Relaxed structures: InBiTe2

Superlattices of InBiTe2 and InBiSe2 were built with (0001) interfaces. Each has n planes of Te and then n of Se, and n was varied. Indices refer to the conventional cell of the ordered crystal (R-3m). On the cubic axes of the simpler crystal in which In and Bi aren't told apart, (0001) is of the type {111}. Each stands free: its atoms and lattice relaxed, so the two kinds of layer share one in-plane lattice. The two pure crystals are given unstrained, in the same structure.

InBiTe2 (R-3m), relaxed in PBEsol (VASP):
{"group": "R-3m", "cell": {"a": 4.491, "c": 22.106}, "sites": [["Bi", "3a", 0, 0, 0], ["In", "3b", 0, 0, 0.5], ["Te", "6c", 0, 0, 0.252]]}

InBiTe2 (R-3m), relaxed in N12 (VASP):
{"group": "R-3m", "cell": {"a": 4.519, "c": 22.567}, "sites": [["Bi", "3a", 0, 0, 0], ["In", "3b", 0, 0, 0.5], ["Te", "6c", 0, 0, 0.2546]]}

InBiTe2 (R-3m), relaxed in LDA (GPAW):
{"group": "R-3m", "cell": {"a": 4.438, "c": 21.747}, "sites": [["Bi", "3a", 0, 0, 0], ["In", "3b", 0, 0, 0.5], ["Te", "6c", 0, 0, 0.2508]]}

InBiTe2 (R-3m), relaxed in r2SCAN+D3(BJ) (GPAW):
{"group": "R-3m", "cell": {"a": 4.512, "c": 22.236}, "sites": [["Bi", "3a", 0, 0, 0], ["In", "3b", 0, 0, 0.5], ["Te", "6c", 0, 0, 0.2521]]}

InBiTe2 (R-3m), relaxed in HSE06 (VASP):
{"group": "R-3m", "cell": {"a": 4.529, "c": 22.706}, "sites": [["Bi", "3a", 0, 0, 0], ["In", "3b", 0, 0, 0.5], ["Te", "6c", 0, 0, 0.2549]]}

InBiTe2 (R-3m), relaxed in BLYP (SIESTA):
{"group": "R-3m", "cell": {"a": 4.726, "c": 24.12}, "sites": [["Bi", "3a", 0, 0, 0], ["In", "3b", 0, 0, 0.5], ["Te", "6c", 0, 0, 0.258]]}

InBiTeSe (R3m), 1 + 1 superlattice, relaxed in PBEsol (VASP):
{"group": "R3m", "cell": {"a": 4.365, "c": 21.555}, "sites": [["Bi", "3a", 0, 0, 0.9954], ["In", "3a", 0, 0, 0.5085], ["Se", "3a", 0, 0, 0.2502], ["Te", "3a", 0, 0, 0.7459]]}

InBiTeSe (R3m), 1 + 1 superlattice, relaxed in N12 (VASP):
{"group": "R3m", "cell": {"a": 4.381, "c": 22.261}, "sites": [["Bi", "3a", 0, 0, 0.9958], ["In", "3a", 0, 0, 0.5106], ["Se", "3a", 0, 0, 0.252], ["Te", "3a", 0, 0, 0.7416]]}

InBiTeSe (R3m), 1 + 1 superlattice, relaxed in LDA (GPAW):
{"group": "R3m", "cell": {"a": 4.317, "c": 21.191}, "sites": [["Bi", "3a", 0, 0, 0.9956], ["In", "3a", 0, 0, 0.5084], ["Se", "3a", 0, 0, 0.2489], ["Te", "3a", 0, 0, 0.7472]]}

InBiTeSe (R3m), 1 + 1 superlattice, relaxed in r2SCAN+D3(BJ) (GPAW):
{"group": "R3m", "cell": {"a": 4.381, "c": 21.754}, "sites": [["Bi", "3a", 0, 0, 0.0039], ["In", "3a", 0, 0, 0.4908], ["Se", "3a", 0, 0, 0.7503], ["Te", "3a", 0, 0, 0.255]]}

InBiTeSe (R3m), 1 + 1 superlattice, relaxed in HSE06 (VASP):
{"group": "R3m", "cell": {"a": 4.391, "c": 22.473}, "sites": [["Bi", "3a", 0, 0, 0.9958], ["In", "3a", 0, 0, 0.5104], ["Se", "3a", 0, 0, 0.2529], ["Te", "3a", 0, 0, 0.7409]]}

InBiTeSe (R3m), 1 + 1 superlattice, relaxed in BLYP (SIESTA):
{"group": "R3m", "cell": {"a": 4.569, "c": 24.287}, "sites": [["Bi", "3a", 0, 0, 0.0045], ["In", "3a", 0, 0, 0.4855], ["Se", "3a", 0, 0, 0.7452], ["Te", "3a", 0, 0, 0.2647]]}

InBiTeSe (R-3m), 2 + 2 superlattice, relaxed in PBEsol (VASP):
{"group": "R-3m", "cell": {"a": 4.35, "c": 43.285}, "sites": [["Bi", "3a", 0, 0, 0], ["Bi", "3b", 0, 0, 0.5], ["In", "6c", 0, 0, 0.2445], ["Se", "6c", 0, 0, 0.1293], ["Te", "6c", 0, 0, 0.3769]]}

InBiTeSe (R-3m), 2 + 2 superlattice, relaxed in HSE06 (VASP):
{"group": "R-3m", "cell": {"a": 4.399, "c": 44.454}, "sites": [["Bi", "3a", 0, 0, 0], ["Bi", "3b", 0, 0, 0.5], ["In", "6c", 0, 0, 0.2445], ["Se", "6c", 0, 0, 0.1308], ["Te", "6c", 0, 0, 0.3748]]}

InBiTeSe (P3m1), 3 + 3 superlattice, relaxed in PBEsol (VASP):
{"group": "P3m1", "cell": {"a": 4.372, "c": 21.425}, "sites": [["Bi", "1a", 0, 0, 0.9933], ["Bi", "1b", "1/3", "2/3", 0.3499], ["Bi", "1c", "2/3", "1/3", 0.6614], ["In", "1a", 0, 0, 0.505], ["In", "1b", "1/3", "2/3", 0.8142], ["In", "1c", "2/3", "1/3", 0.1706], ["Se", "1a", 0, 0, 0.738], ["Se", "1b", "1/3", "2/3", 0.5884], ["Se", "1c", "2/3", "1/3", 0.426], ["Te", "1a", 0, 0, 0.2635], ["Te", "1b", "1/3", "2/3", 0.0824], ["Te", "1c", "2/3", "1/3", 0.9074]]}

InBiTeSe (P3m1), 3 + 3 superlattice, relaxed in HSE06 (VASP):
{"group": "P3m1", "cell": {"a": 4.398, "c": 22.294}, "sites": [["Bi", "1a", 0, 0, 0.9941], ["Bi", "1b", "1/3", "2/3", 0.3475], ["Bi", "1c", "2/3", "1/3", 0.6623], ["In", "1a", 0, 0, 0.5031], ["In", "1b", "1/3", "2/3", 0.8156], ["In", "1c", "2/3", "1/3", 0.169], ["Se", "1a", 0, 0, 0.7364], ["Se", "1b", "1/3", "2/3", 0.5933], ["Se", "1c", "2/3", "1/3", 0.4204], ["Te", "1a", 0, 0, 0.2661], ["Te", "1b", "1/3", "2/3", 0.079], ["Te", "1c", "2/3", "1/3", 0.9132]]}

InBiSe2 (R-3m), relaxed in r2SCAN (VASP):
{"group": "R-3m", "cell": {"a": 4.281, "c": 21.706}, "sites": [["Bi", "3a", 0, 0, 0], ["In", "3b", 0, 0, 0.5], ["Se", "6c", 0, 0, 0.256]]}

InBiSe2 (R-3m), relaxed in N12 (VASP):
{"group": "R-3m", "cell": {"a": 4.256, "c": 21.715}, "sites": [["Bi", "3a", 0, 0, 0], ["In", "3b", 0, 0, 0.5], ["Se", "6c", 0, 0, 0.2569]]}

InBiSe2 (R-3m), relaxed in r2SCAN+D3(BJ) (GPAW):
{"group": "R-3m", "cell": {"a": 4.254, "c": 21.356}, "sites": [["Bi", "3a", 0, 0, 0], ["In", "3b", 0, 0, 0.5], ["Se", "6c", 0, 0, 0.2545]]}

InBiSe2 (R-3m), relaxed in HSE06 (VASP):
{"group": "R-3m", "cell": {"a": 4.262, "c": 21.987}, "sites": [["Bi", "3a", 0, 0, 0], ["In", "3b", 0, 0, 0.5], ["Se", "6c", 0, 0, 0.2579]]}

InBiSe2 (R-3m), relaxed in BLYP (SIESTA):
{"group": "R-3m", "cell": {"a": 4.452, "c": 23.01}, "sites": [["Bi", "3a", 0, 0, 0], ["In", "3b", 0, 0, 0.5], ["Se", "6c", 0, 0, 0.2599]]}
